Relaxed structures: NbVO4

In NbVO4, every Nb atom was replaced by Ti or Ta. Each began in the structure of NbVO4, and the atoms and the lattice relaxed within its symmetry.

NbVO4 (Pmc21), spin-polarized, relaxed in PBEsol (our DFT code):
{"group": "Pmc2_1", "cell": {"a": 3.001, "b": 4.92, "c": 9.608}, "sites": [["Nb", "2a", 0, 0.1786, 0.6394], ["O", "2a", 0, 0.1112, 0.2697], ["O", "2a", 0, 0.4498, 0.4701], ["O", "2b", 0.5, 0.036, 0.5243], ["O", "2b", 0.5, 0.393, 0.7284], ["V", "2b", 0.5, 0.32, 0.3681]]}

NbVO4 (Pmc21), spin-polarized, relaxed in r2SCAN-L (VASP):
{"group": "Pmc2_1", "cell": {"a": 3.043, "b": 4.886, "c": 9.835}, "sites": [["Nb", "2a", 0, 0.1996, 0.638], ["O", "2a", 0, 0.0849, 0.2719], ["O", "2a", 0, 0.441, 0.4659], ["O", "2b", 0.5, 0.035, 0.5362], ["O", "2b", 0.5, 0.4131, 0.7224], ["V", "2b", 0.5, 0.2952, 0.3656]]}

NbVO4 (Pmc21), spin-polarized, relaxed in HSEsol (our DFT code):
{"group": "Pmc2_1", "cell": {"a": 3.032, "b": 4.872, "c": 9.71}, "sites": [["Nb", "2a", 0, 0.2206, 0.6385], ["O", "2a", 0, 0.0612, 0.2729], ["O", "2a", 0, 0.43, 0.4621], ["O", "2b", 0.5, 0.0445, 0.5429], ["O", "2b", 0.5, 0.4342, 0.7193], ["V", "2b", 0.5, 0.2722, 0.3643]]}

NbVO4 (Pmc21), spin-polarized, relaxed in HSE06 (our DFT code):
{"group": "Pmc2_1", "cell": {"a": 3.054, "b": 4.941, "c": 9.759}, "sites": [["Nb", "2a", 0, 0.2183, 0.6389], ["O", "2a", 0, 0.0627, 0.2715], ["O", "2a", 0, 0.427, 0.4626], ["O", "2b", 0.5, 0.0464, 0.5429], ["O", "2b", 0.5, 0.4298, 0.72], ["V", "2b", 0.5, 0.2739, 0.364]]}

TiVO4 (Pmc21), spin-polarized, relaxed in PBEsol (our DFT code):
{"group": "Pmc2_1", "cell": {"a": 2.892, "b": 4.862, "c": 9.27}, "sites": [["O", "2a", 0, 0.1334, 0.2697], ["O", "2a", 0, 0.4551, 0.4777], ["O", "2b", 0.5, 0.0332, 0.5231], ["O", "2b", 0.5, 0.3718, 0.7373], ["Ti", "2a", 0, 0.1572, 0.6326], ["V", "2b", 0.5, 0.3439, 0.3597]]}

TiVO4 (Pmc21), spin-polarized, relaxed in HSEsol (our DFT code):
{"group": "Pmc2_1", "cell": {"a": 2.936, "b": 4.789, "c": 9.162}, "sites": [["O", "2a", 0, 0.1161, 0.2716], ["O", "2a", 0, 0.4495, 0.4745], ["O", "2b", 0.5, 0.0388, 0.5279], ["O", "2b", 0.5, 0.3883, 0.7372], ["Ti", "2a", 0, 0.1733, 0.6312], ["V", "2b", 0.5, 0.3272, 0.3577]]}

TiVO4 (Pmc21), spin-polarized, relaxed in HSE06 (our DFT code):
{"group": "Pmc2_1", "cell": {"a": 2.957, "b": 4.842, "c": 9.25}, "sites": [["O", "2a", 0, 0.1109, 0.2723], ["O", "2a", 0, 0.4458, 0.4727], ["O", "2b", 0.5, 0.0403, 0.5307], ["O", "2b", 0.5, 0.3944, 0.7364], ["Ti", "2a", 0, 0.1754, 0.6314], ["V", "2b", 0.5, 0.3246, 0.3564]]}

TaVO4 (Pmc21), spin-polarized, relaxed in r2SCAN (our DFT code):
{"group": "Pmc2_1", "cell": {"a": 3.044, "b": 4.887, "c": 9.847}, "sites": [["O", "2a", 0, 0.078, 0.2716], ["O", "2a", 0, 0.4366, 0.4657], ["O", "2b", 0.5, 0.0358, 0.5391], ["O", "2b", 0.5, 0.4176, 0.7205], ["Ta", "2a", 0, 0.2055, 0.6377], ["V", "2b", 0.5, 0.2873, 0.3654]]}

TaVO4 (Pmc21), spin-polarized, relaxed in r2SCAN-L (VASP):
{"group": "Pmc2_1", "cell": {"a": 3.049, "b": 4.883, "c": 9.86}, "sites": [["O", "2a", 0, 0.086, 0.2712], ["O", "2a", 0, 0.4408, 0.4675], ["O", "2b", 0.5, 0.032, 0.5366], ["O", "2b", 0.5, 0.4108, 0.7221], ["Ta", "2a", 0, 0.2002, 0.637], ["V", "2b", 0.5, 0.2933, 0.3656]]}

TaVO4 (Pmc21), spin-polarized, relaxed in HSEsol (our DFT code):
{"group": "Pmc2_1", "cell": {"a": 3.036, "b": 4.87, "c": 9.737}, "sites": [["O", "2a", 0, 0.0669, 0.2726], ["O", "2a", 0, 0.432, 0.4633], ["O", "2b", 0.5, 0.0418, 0.5418], ["O", "2b", 0.5, 0.4291, 0.7199], ["Ta", "2a", 0, 0.2174, 0.6379], ["V", "2b", 0.5, 0.2748, 0.3646]]}

TaVO4 (Pmc21), spin-polarized, relaxed in HSE06 (our DFT code):
{"group": "Pmc2_1", "cell": {"a": 3.059, "b": 4.937, "c": 9.787}, "sites": [["O", "2a", 0, 0.0673, 0.2715], ["O", "2a", 0, 0.4286, 0.4636], ["O", "2b", 0.5, 0.044, 0.5419], ["O", "2b", 0.5, 0.426, 0.7205], ["Ta", "2a", 0, 0.2162, 0.6383], ["V", "2b", 0.5, 0.2752, 0.3642]]}

TiVO4 (Pmc21), held on the lattice of NbVO4, spin-polarized, relaxed in PBEsol (our DFT code):
{"group": "Pmc2_1", "cell": {"a": 3.001, "b": 4.92, "c": 9.608}, "sites": [["O", "2a", 0, 0.0869, 0.2771], ["O", "2a", 0, 0.4295, 0.462], ["O", "2b", 0.5, 0.0479, 0.5419], ["O", "2b", 0.5, 0.421, 0.7302], ["Ti", "2a", 0, 0.1863, 0.6344], ["V", "2b", 0.5, 0.311, 0.3545]]}

TiVO4 (Pmc21), held on the lattice of NbVO4, spin-polarized, relaxed in r2SCAN (our DFT code):
{"group": "Pmc2_1", "cell": {"a": 3.043, "b": 4.894, "c": 9.832}, "sites": [["O", "2a", 0, 0.0789, 0.2775], ["O", "2a", 0, 0.4198, 0.4606], ["O", "2b", 0.5, 0.0433, 0.549], ["O", "2b", 0.5, 0.4299, 0.73], ["Ti", "2a", 0, 0.1866, 0.6321], ["V", "2b", 0.5, 0.3069, 0.3509]]}

TiVO4 (Pmc21), held on the lattice of NbVO4, spin-polarized, relaxed in HSEsol (our DFT code):
{"group": "Pmc2_1", "cell": {"a": 3.032, "b": 4.874, "c": 9.71}, "sites": [["O", "2a", 0, 0.0717, 0.2774], ["O", "2a", 0, 0.4171, 0.4593], ["O", "2b", 0.5, 0.0536, 0.55], ["O", "2b", 0.5, 0.4401, 0.7305], ["Ti", "2a", 0, 0.1987, 0.6319], ["V", "2b", 0.5, 0.2961, 0.3508]]}

TiVO4 (Pmc21), held on the lattice of NbVO4, spin-polarized, relaxed in HSE06 (our DFT code):
{"group": "Pmc2_1", "cell": {"a": 3.055, "b": 4.94, "c": 9.758}, "sites": [["O", "2a", 0, 0.0751, 0.2761], ["O", "2a", 0, 0.4136, 0.4596], ["O", "2b", 0.5, 0.0517, 0.5514], ["O", "2b", 0.5, 0.4374, 0.7316], ["Ti", "2a", 0, 0.1927, 0.6319], ["V", "2b", 0.5, 0.3003, 0.3493]]}
